Relaxed structures: Cd2Sb2O7

One point defect at a time was put into Cd2Sb2O7: O vacancy (4-fold site); Sb vacancy. The perfect cell has 44 atoms. Its lattice was held, and the atoms relaxed.

Cd2Sb2O7 (Fd-3m), relaxed in PBEsol (VASP):
{"group": "Fd-3m", "origin": 2, "cell": {"a": 10.326}, "sites": [["Cd", "16d", 0, 0, 0.5], ["O", "8b", 0.125, 0.125, 0.625], ["O", "48f", 0.0748, 0.375, 0.375], ["Sb", "16c", 0, 0, 0]]}

A neutral O vacancy (4-fold site) in Cd2Sb2O7 (Fd-3m), 44-atom cell, relaxed in PBEsol (VASP):
{"group": "P-4m2", "cell": {"a": 7.302, "c": 10.326}, "sites": [["Cd", "4j", 0, 0.2574, 0.3687], ["Cd", "4k", 0.2507, 0.5, 0.122], ["O", "1b", 0.5, 0.5, 0], ["O", "2e", 0, 0, 0.2079], ["O", "2f", 0.5, 0.5, 0.3037], ["O", "2g", 0, 0.5, 0.2419], ["O", "2g", 0, 0.5, 0.5463], ["O", "2g", 0, 0.5, 0.9479], ["O", "4h", 0.1985, 0.1985, 0], ["O", "4i", 0.2933, 0.2933, 0.5], ["O", "8l", 0.2004, 0.2991, 0.749], ["Sb", "4j", 0, 0.2498, 0.874], ["Sb", "4k", 0.249, 0.5, 0.6241]]}

A neutral Sb vacancy in Cd2Sb2O7 (Fd-3m), 44-atom cell, spin-polarized, relaxed in PBEsol (VASP):
{"group": "P2/m", "cell": {"a": 7.302, "b": 7.302, "c": 10.326, "beta": 90.0}, "sites": [["Cd", "1b", 0, 0.5, 0], ["Cd", "1c", 0, 0, 0.5], ["Cd", "1e", 0.5, 0.5, 0], ["Cd", "1g", 0.5, 0, 0.5], ["Cd", "4o", 0.2257, 0.2468, 0.2456], ["O", "2m", 0.2243, 0, 0.0155], ["O", "2m", 0.2402, 0, 0.3681], ["O", "2m", 0.2602, 0, 0.6747], ["O", "2n", 0.2355, 0.5, 0.125], ["O", "2n", 0.2484, 0.5, 0.4221], ["O", "2n", 0.2845, 0.5, 0.8257], ["O", "4o", 0.0582, 0.3021, 0.6273], ["O", "4o", 0.0738, 0.2089, 0.8835], ["O", "4o", 0.4539, 0.2961, 0.621], ["O", "4o", 0.4863, 0.1987, 0.8668], ["Sb", "1d", 0.5, 0, 0], ["Sb", "1f", 0, 0.5, 0.5], ["Sb", "1h", 0.5, 0.5, 0.5], ["Sb", "4o", 0.2648, 0.2487, 0.7532]]}
